Relaxed structures: Hf3Nb2CN4

Shear strain was applied to Hf3Nb2CN4 between [1-100] and [0001]. The strain is the decrease of the right angle between them, in hundredths of a radian. Indices refer to the conventional cell of the ordered crystal (R-3m). Only the atoms relaxed in the strained cells.

Hf3Nb2CN4 (R-3m), +1.8% shear strain between [1-100] and [0001], relaxed in PBEsol:
{"group": "C2/m", "cell": {"a": 5.471, "b": 3.158, "c": 13.021, "beta": 97.02}, "sites": [["C", "2d", 0, 0.5, 0.5], ["Hf", "2a", 0, 0, 0], ["Hf", "4i", 0.0995, 0.5, 0.7978], ["N", "4i", 0.1003, 0, 0.3013], ["N", "4i", 0.2006, 0.5, 0.1023], ["Nb", "4i", 0.1958, 0, 0.5941]]}

Hf3Nb2CN4 (R-3m), +3.6% shear strain between [1-100] and [0001], relaxed in PBEsol:
{"group": "C2/m", "cell": {"a": 5.471, "b": 3.158, "c": 12.99, "beta": 96.0}, "sites": [["C", "2d", 0, 0.5, 0.5], ["Hf", "2a", 0, 0, 0], ["Hf", "4i", 0.0999, 0.5, 0.7978], ["N", "4i", 0.1001, 0, 0.3013], ["N", "4i", 0.2005, 0.5, 0.1022], ["Nb", "4i", 0.1936, 0, 0.5939]]}

Hf3Nb2CN4 (R-3m), +5.4% shear strain between [1-100] and [0001], relaxed in PBEsol:
{"group": "C2/m", "cell": {"a": 5.473, "b": 3.158, "c": 12.96, "beta": 94.99}, "sites": [["C", "2d", 0, 0.5, 0.5], ["Hf", "2a", 0, 0, 0], ["Hf", "4i", 0.1004, 0.5, 0.798], ["N", "4i", 0.0999, 0, 0.3012], ["N", "4i", 0.2002, 0.5, 0.1022], ["Nb", "4i", 0.1914, 0, 0.5936]]}
